Monoclinic In3B2As2Sb3 from first principles

This crystal was derived from In3Al2As2Sb3 (Cm; itself made from InSb by substitution) by replacing Al by B.

r2SCAN: meta-GGA DFT (VASP), gave the structure
PBEsol: plane-wave DFT (VASP), relaxed for itself
PET-OMAD-S: machine-learned potential, relaxed for itself

Computing times, on virtual CPUs of a shared Intel Xeon server
Method | k-points | One run
r2SCAN (VASP) | 7×7×7 | 3.2 min on 12 CPUs
PBEsol (VASP) | 7×7×7 | 2.4 min on 6 CPUs
HSE06 (VASP) | 4×4×4 | 36 min on 16 CPUs
PET-OMAD-S | n/a | under 1 s on 1 CPU
One run is the wall time to compute the 10-atom cell from scratch, at fixed geometry with those k-points, plus any analysis of its bands, orbitals and charges, which differs between methods.

The density of states is a broadened average over interpolated bands, and can be 20% or more from the value at the Fermi level itself.

The crystal is monoclinic (Cm). Its primitive cell in extended XYZ format, in Å:
10
Lattice="1.1766 -3.8983 0 5.861 3.8957 0.042 1.1846 2.4843 9.1503" pbc="T T T"
B 8.033 2.424 8.945
B 4.829 3.584 7.518
As 2.567 -1.352 4.202
As 6.796 4.178 8.046
In 5.999 1.811 3.731
In 3.395 -1.102 1.748
In 2.322 0.701 5.776
Sb 6.031 -0.307 1.924
Sb 4.96 1.497 6.35
Sb 2.049 0.618 0.04

Method | Formation energy (eV/atom) | Volume per atom (Å³) | Bulk modulus (GPa) | Density of states at E_F (states/eV per atom)
r2SCAN | 0.128 | 25.07 | n/a | 0.08
PBEsol | 0.233 | 24.55 | n/a | 0.08
PET-OMAD-S | 0.213 | 24.40 | 61 | n/a

It has no band gap in r2SCAN.

At 0 K, PET-OMAD-S finds no imaginary vibration in a supercell of 80 atoms. In r2SCAN it is unstable against its elements.